Nb4Rh4Sn3Sb (P-43m)

Nb4Rh4Sn3Sb was modelled from NbRhSb (F-43m) by replacing 75% of the Sb by Bi in an ordered pattern, then replacing Bi by Sn.

How was it computed?
The geometry is from r2SCAN (500 eV cutoff) under symmetry constraints. Values from the hybrid HSE06, PBEsol and the machine-learned potential MACE-MPA-0 follow a separate relaxation.

Computing times, on virtual CPUs of a shared AMD EPYC server
Method | k-points | One run
r2SCAN | 6×6×6 | 66 s on 1 CPU
PBEsol | 6×6×6 | 43 s on 1 CPU
r2SCAN+rVV10 | 6×6×6 | 48 s on 2 CPUs
HSE06 | 6×6×6 | 66 s on 12 CPUs
MACE-MPA-0 | n/a | under 1 s on 1 CPU
One run is the wall time to compute the 12-atom cell from scratch, at fixed geometry with those k-points, plus any analysis of its bands, orbitals and charges, which differs between methods.

HSE06 tends to make a metal's bands too wide and its moments too large, so a GGA is often nearer to measurement. The density of states is a broadened average over interpolated bands, and can be 20% or more from the value at the Fermi level itself.

Where are the atoms?
data_Nb4Rh4Sn3Sb
_symmetry_space_group_name_H-M 'P-43m'
_symmetry_Int_Tables_number 215
_cell_length_a 6.168
_cell_length_b 6.168
_cell_length_c 6.168
_cell_angle_alpha 90
_cell_angle_beta 90
_cell_angle_gamma 90
loop_
_atom_site_label
_atom_site_fract_x
_atom_site_fract_y
_atom_site_fract_z
Nb1 0 0 0.5
Nb2 0.5 0.5 0.5
Rh1 0.2476 0.2476 0.7524
Sn1 0 0.5 0.5
Sb1 0 0 0

What does the calculation predict?
Formation energy (eV/atom): r2SCAN gives −0.548, HSE06 gives −0.657, PBEsol gives −0.479, MACE-MPA-0 gives −0.441
Volume per atom (Å³): r2SCAN gives 19.56, HSE06 gives 19.26, PBEsol gives 19.20, MACE-MPA-0 gives 19.94
Bulk modulus (GPa): PBEsol gives 173, MACE-MPA-0 gives 176
Density of states within 0.4 eV of E_F (states/eV per atom): r2SCAN gives 0.88, HSE06 gives 0.72, PBEsol gives 0.86
Shear modulus (GPa): PBEsol gives 64, MACE-MPA-0 gives 61
Debye temperature from elasticity (K): PBEsol gives 332, MACE-MPA-0 gives 326

It has no band gap in r2SCAN, and the states at the Fermi level are mainly Nb d. It has none in HSE06 either.

What is known of its stability?
At 0 K, r2SCAN finds no imaginary vibration at the zone centre.